Relaxed structures: LaYTi2O6

Hydrostatic pressure was applied to LaYTi2O6. The atoms and the lattice relaxed at each pressure.

LaYTi2O6 (P4/mmm), at 3 GPa, relaxed in PBEsol (VASP):
{"group": "P4/mmm", "cell": {"a": 5.458, "c": 3.848}, "sites": [["La", "1d", 0.5, 0.5, 0.5], ["O", "2e", 0, 0.5, 0.5], ["O", "4j", 0.2456, 0.2456, 0], ["Ti", "2f", 0, 0.5, 0], ["Y", "1b", 0, 0, 0.5]]}

LaYTi2O6 (P4/mmm), at 6 GPa, relaxed in PBEsol (VASP):
{"group": "P4/mmm", "cell": {"a": 5.433, "c": 3.831}, "sites": [["La", "1d", 0.5, 0.5, 0.5], ["O", "2e", 0, 0.5, 0.5], ["O", "4j", 0.2454, 0.2454, 0], ["Ti", "2f", 0, 0.5, 0], ["Y", "1b", 0, 0, 0.5]]}

LaYTi2O6 (P4/mmm), at 9 GPa, relaxed in PBEsol (VASP):
{"group": "P4/mmm", "cell": {"a": 5.41, "c": 3.814}, "sites": [["La", "1d", 0.5, 0.5, 0.5], ["O", "2e", 0, 0.5, 0.5], ["O", "4j", 0.2453, 0.2453, 0], ["Ti", "2f", 0, 0.5, 0], ["Y", "1b", 0, 0, 0.5]]}
